Relaxed structures: MoRe

One point defect at a time was put into MoRe: Mo vacancy; Re-on-Mo antisite. The perfect cell has 32 atoms. Its lattice was held, and the atoms relaxed.

A neutral Mo vacancy in MoRe (R-3m), 32-atom cell, relaxed in PBE (GPAW):
{"group": "R-3m", "cell": {"a": 11.165, "c": 13.707}, "sites": [["Mo", "9e", 0, 0.5, 0], ["Mo", "18f", 0, 0.2448, 0], ["Mo", "18h", 0.0845, 0.1691, 0.6657], ["Re", "3b", 0, 0, 0.5], ["Re", "9d", 0, 0.5, 0.5], ["Re", "18g", 0, 0.2506, 0.5], ["Re", "18h", 0.0821, 0.1642, 0.1674]]}

A neutral Re-on-Mo antisite in MoRe (R-3m), 32-atom cell, relaxed in PBE (GPAW):
{"group": "R-3m", "cell": {"a": 11.165, "c": 13.707}, "sites": [["Mo", "9e", 0, 0.5, 0], ["Mo", "18f", 0, 0.2481, 0], ["Mo", "18h", 0.0837, 0.1674, 0.6673], ["Re", "3a", 0, 0, 0], ["Re", "3b", 0, 0, 0.5], ["Re", "9d", 0, 0.5, 0.5], ["Re", "18g", 0, 0.251, 0.5], ["Re", "18h", 0.0827, 0.1655, 0.1652]]}
